Relaxed structures: Cu3In2AlO6

One point defect at a time was put into Cu3In2AlO6: O vacancy (next to 1 Al and 1 Cu); O vacancy (next to 2 Al, 1 Cu and 1 In). The perfect cell has 36 atoms. Its lattice was held, and the atoms relaxed.

Cu3In2AlO6 (C2/m), relaxed in PBE (VASP):
{"group": "C2/m", "cell": {"a": 11.714, "b": 3.185, "c": 9.515, "beta": 119.04}, "sites": [["Al", "2a", 0, 0, 0], ["Cu", "2c", 0, 0, 0.5], ["Cu", "4i", 0.1798, 0.5, 0.8622], ["In", "4i", 0.1612, 0.5, 0.3229], ["O", "4i", 0.0331, 0.5, 0.8922], ["O", "4i", 0.1407, 0, 0.4655], ["O", "4i", 0.1757, 0, 0.1747]]}

A neutral O vacancy (next to 1 Al and 1 Cu) in Cu3In2AlO6 (C2/m), 36-atom cell, relaxed in PBE (VASP) (doubtful: the result may have an error that comes from the set-up or the analysis):
35
Lattice="-5.8568 -4.7773 0.0576 -5.8568 4.7773 0.0576 4.5369 0 -8.3633" pbc="T T T"
Al -6.976 0 -8.119
O -2.153 -3.269 -7.417
O -2.121 0 -7.438
O -2.153 3.269 -7.417
Cu 1.84 -1.52 -7.251
Cu 1.84 1.52 -7.251
Cu -3.961 0 -7.095
O -0.019 -1.619 -6.894
O -0.019 1.619 -6.894
O -5.799 0 -6.687
In -0.899 -3.168 -5.571
In -0.857 0 -5.643
In -0.899 3.168 -5.571
O -1.886 -1.577 -4.517
O -1.886 1.577 -4.517
O -7.654 0 -4.343
Cu -3.674 -1.661 -4.101
Cu 2.237 0 -4.15
Cu -3.674 1.661 -4.101
O 0.421 0 -3.886
O -5.473 -1.707 -3.729
O -5.473 1.707 -3.729
In -0.708 -1.464 -2.605
In -6.224 0 -2.622
In -0.708 1.464 -2.605
Cu -2.914 0 -1.413
O -7.115 -1.57 -1.344
O -7.115 1.57 -1.344
Cu -8.991 -1.513 -1.063
Cu -8.991 1.513 -1.063
O -5.006 -3.278 -0.863
O -4.859 0 -0.899
O -5.006 3.278 -0.863
Al -5.796 -1.592 0.03
Al -5.796 1.592 0.03

A neutral O vacancy (next to 2 Al, 1 Cu and 1 In) in Cu3In2AlO6 (C2/m), 36-atom cell, relaxed in PBE (VASP):
35
Lattice="-5.8568 -4.7773 0.0576 -5.8568 4.7773 0.0576 4.5369 0 -8.3633" pbc="T T T"
Al -1.468 -1.804 -8.224
Al -1.468 1.804 -8.224
O -2.133 0 -7.51
O -2.26 -3.263 -7.364
O -2.26 3.263 -7.364
Cu 1.723 -1.545 -7.265
Cu 1.723 1.545 -7.265
Cu -4.024 0 -7.203
O -0.122 -1.63 -6.914
O -0.122 1.63 -6.914
O -5.891 0 -6.807
In -0.874 0 -5.661
In -6.76 -1.54 -5.495
In -6.76 1.54 -5.495
O -1.78 -1.577 -4.472
O -1.78 1.577 -4.472
O -7.623 0 -4.315
Cu -3.575 -1.662 -4.161
Cu -3.575 1.662 -4.161
Cu -9.425 0 -4.032
O 0.463 0 -3.888
O -5.369 -1.633 -3.825
O -5.369 1.633 -3.825
In -6.318 -3.182 -2.636
In -6.318 3.182 -2.636
In -5.628 0 -2.342
O -7.071 -1.575 -1.364
O -1.312 0 -1.449
O -7.071 1.575 -1.364
Cu -3.276 0 -1.227
Cu -8.964 -1.537 -1.06
Cu -8.964 1.537 -1.06
O -4.996 -3.235 -0.835
O -4.996 3.235 -0.835
Al -0.002 0 -0.013
